Computed properties of YRuZn4 (F-43m)

The starting structure is a calculated one from the Alexandria database (agm003202417).

Method
Structure relaxed by r2SCAN in our DFT code. Relaxed separately: the hybrid HSE06 (our DFT code), PBEsol (GPAW) and the hybrid HISS+SOC (our DFT code).

Computing times, on virtual CPUs of a shared AMD EPYC server
Method | k-points | One run
r2SCAN (our DFT code) | 9×9×9 | 35 s on 1 CPU
r2SCAN (VASP) | 9×9×9 | not given
PBEsol (GPAW) | 9×9×9 | not given
OFR2 (VASP) | 9×9×9 | not given
MS2 (GPAW) | 9×9×9 | not given
HISS+SOC (our DFT code) | 7×7×7 | 2.2 min on 12 CPUs
HSE06 (our DFT code) | 7×7×7 | 35 s on 4 CPUs
PBEsol+DMFT (w2dynamics) | 14×14×14 | not given
One run is the wall time to compute the 6-atom cell from scratch, at fixed geometry with those k-points, plus any analysis of its bands, orbitals and charges, which differs between methods. DMFT's k-points and times are for primitive cells, which can have fewer atoms, and one run covers its bands and all the iterations of its loop.

HSE06 tends to make a metal's bands too wide and its moments too large, so a GGA is often nearer to measurement. HISS+SOC tends to make a metal's bands too wide and its moments too large, so a GGA is often nearer to measurement. HISS is a doubly range-separated hybrid on PBE, with exact exchange only at middle range. The density of states is a broadened average over interpolated bands, and can be 20% or more from the value at the Fermi level itself.

Structure
data_YRuZn4
_symmetry_space_group_name_H-M 'F-43m'
_symmetry_Int_Tables_number 216
_cell_length_a 7.177
_cell_length_b 7.177
_cell_length_c 7.177
_cell_angle_alpha 90
_cell_angle_beta 90
_cell_angle_gamma 90
loop_
_atom_site_label
_atom_site_fract_x
_atom_site_fract_y
_atom_site_fract_z
Zn1 0.1233 0.1233 0.6233
Y1 0 0 0
Ru1 0.25 0.25 0.25

Properties
Property | Method and value
Formation energy (eV/atom) | r2SCAN gives −0.332, HSE06 gives −0.324, PBEsol gives −0.299
Volume per atom (Å³) | r2SCAN gives 15.40, HSE06 gives 15.68, PBEsol gives 15.08, HISS+SOC gives 15.51
Bulk modulus (GPa) | HSE06 gives 114
Density of states at E_F (states/eV per atom) | r2SCAN gives 0.55, HSE06 gives 0.35, PBEsol gives 0.62, HISS+SOC gives 0.27
Shear modulus (GPa) | HSE06 gives 65
Debye temperature from elasticity (K) | HSE06 gives 378
Highest phonon at Γ (cm⁻¹) | HSE06 gives 301

It has no band gap in r2SCAN, and the states at the Fermi level are mainly Ru d and Zn p. It has none in HISS+SOC or HSE06 either. Dynamical mean-field theory (PBEsol+DMFT in w2dynamics; U = 4.7 eV and J = 0.62 eV on Ru d) describes the paramagnet at 600 K. Such results depend on U and J. The paramagnet is a Fermi liquid. It has a mass enhancement of 1.2 and no large unscreened d moment.

Stability
At 0 K, rVV10 in our DFT code finds no imaginary vibration at the zone centre.